Relaxed structures: BaAl2ZrO6

In BaAl2ZrO6, every Ba atom was replaced by Ca, Sr or Pb. Each began in the structure of BaAl2ZrO6, and the atoms and the lattice relaxed within its symmetry.

CaAl2ZrO6 (R32), unstable to distortion according to a learned potential, relaxed in PBEsol (VASP):
{"group": "R32", "cell": {"a": 5.208, "c": 12.521}, "sites": [["Al", "6c", 0, 0, 0.2523], ["Ca", "3a", 0, 0, 0], ["O", "9d", 0, 0.4285, 0], ["O", "9e", 0, 0.6062, 0.5], ["Zr", "3b", 0, 0, 0.5]]}

PbAl2ZrO6 (R32), held on the lattice of BaAl2ZrO6, relaxed in PBEsol (VASP):
{"group": "R32", "cell": {"a": 5.348, "c": 13.118}, "sites": [["Al", "6c", 0, 0, 0.2539], ["O", "9d", 0, 0.4517, 0], ["O", "9e", 0, 0.6136, 0.5], ["Pb", "3a", 0, 0, 0], ["Zr", "3b", 0, 0, 0.5]]}
